Relaxed structures: ZrNi

The outermost plane of Zr on both faces of a (010) film of ZrNi was replaced by Ti or Hf. The film has 12 atoms in its cell. They relaxed, at the in-plane lattice that an earlier step gave it.

A (010) film of ZrNi, about 15 Å thick, relaxed in PBEsol (VASP):
12
Lattice="4.0202 0 0 0 3.2586 0 0 0 25.6089" pbc="T T F"
Zr 3.015 0 6.562
Ni 1.005 1.629 7.078
Ni 3.015 1.629 8.661
Zr 1.005 0 9.239
Zr 3.015 1.629 11.431
Ni 1.005 0 11.988
Ni 3.015 0 13.621
Zr 1.005 1.629 14.178
Zr 3.015 0 16.37
Ni 1.005 1.629 16.948
Ni 3.015 1.629 18.531
Zr 1.005 0 19.047

A (010) film of ZrNi, about 15 Å thick, with Ti for the outermost Zr, relaxed in PBEsol (VASP):
12
Lattice="4.0202 0 0 0 3.2586 0 0 0 25.4855" pbc="T T F"
Ti 3.015 0 6.738
Ni 1.005 1.629 7.074
Ni 3.015 1.629 8.573
Zr 1.005 0 9.183
Zr 3.015 1.629 11.37
Ni 1.005 0 11.931
Ni 3.015 0 13.555
Zr 1.005 1.629 14.115
Zr 3.015 0 16.303
Ni 1.005 1.629 16.912
Ni 3.015 1.629 18.412
Ti 1.005 0 18.747

A (010) film of ZrNi, about 15 Å thick, with Hf for the outermost Zr, relaxed in PBEsol (VASP):
12
Lattice="4.0202 0 0 0 3.2586 0 0 0 25.4855" pbc="T T F"
Hf 3.015 0 6.557
Ni 1.005 1.629 7.01
Ni 3.015 1.629 8.6
Zr 1.005 0 9.177
Zr 3.015 1.629 11.37
Ni 1.005 0 11.926
Ni 3.015 0 13.559
Zr 1.005 1.629 14.115
Zr 3.015 0 16.309
Ni 1.005 1.629 16.886
Ni 3.015 1.629 18.476
Hf 1.005 0 18.928
